Trigonal V2IrNi2Si4 from first principles

V2IrNi2Si4 was modelled from V2CoNi2Si4 (P3m1; itself made from NiSi2 by substitution) by replacing Co by Ir.

VASP relaxed the cell in PBEsol, with PBE PAW potentials (Si, V_sv, Ni, Ir), a 500 eV cutoff, Gaussian smearing of 0.1 eV. A copy was also relaxed with the machine-learned potential PET-OMat-S.

Computing times, on virtual CPUs of a shared Intel Xeon server
Method | k-points | One run
PBEsol (VASP) | 10×10×3 | not given
SCAN (GPAW) | 10×10×3 | 14 min on 8 CPUs
SCAN+rVV10 (VASP) | 10×10×3 | not given
PET-OMat-S | n/a | under 1 s on 1 CPU
PBEsol+DMFT (w2dynamics) | 12×12×4 | not given
One run is the wall time to compute the 9-atom cell from scratch, at fixed geometry with those k-points, plus any analysis of its bands, orbitals and charges, which differs between methods. DMFT's k-points and times are for primitive cells, which can have fewer atoms, and one run covers its bands and all the iterations of its loop.

The anisotropy is the energy with the spins across an axis, as a mean over such directions, less that with them along it. Here that axis is the crystal's main axis of symmetry. It is the spin-orbit part alone, with no dipolar or shape energy, for a perfectly ordered crystal at 0 K, from the magnetic force theorem on a finer k-mesh than the one listed (in the first method, 20×20×7). In tests on 17 metals, PBEsol gave the measured sign for 16, but came within a factor of two for only 10. Bulk V2IrNi2Si4 was computed with parallel spins. At its relaxed geometry under PBEsol, one antiparallel start ends within 15 meV per magnetic atom, so the true order is left open.

The crystal is trigonal, P3m1 (No. 156), with a = 3.827 Å, c = 9.988 Å. Its sites are Si 1c (2/3, 1/3, 0.910), 1c (2/3, 1/3, 0.439), 1a (0, 0, 0.229), 1b (1/3, 2/3, 0.082); V 1a (0, 0, 0.753), 1b (1/3, 2/3, 0.585); Ir 1b (1/3, 2/3, 0.333); Ni 1a (0, 0, 0.996), 1c (2/3, 1/3, 0.674).

At 0 K, PET-OMat-S finds no imaginary vibration in a supercell of 36 atoms.

Method | Formation energy (eV/atom) | Spin moment per atom (μB) | Volume per atom (Å³) | Magnetocrystalline anisotropy (positive for an easy axis), in meV/atom
PBEsol | −0.272 | 0.17 | 14.08 | −0.027
PET-OMat-S | −0.241 | n/a | 14.41 | n/a

It has no band gap in PBEsol, and the states at the Fermi level are mainly V d and Ni d. OFR2 in the program VASP has no result, as it failed a test of convergence. Dynamical mean-field theory (PBEsol+DMFT in w2dynamics; U = 8.5 eV and J = 0.93 eV on Ni d; U = 4.9 eV and J = 0.64 eV on V d) describes the paramagnet at 600 K. Such results depend on U and J. The paramagnet is a Fermi liquid. It has a mass enhancement of 1.6 and unscreened d moments of up to 0.8 μB.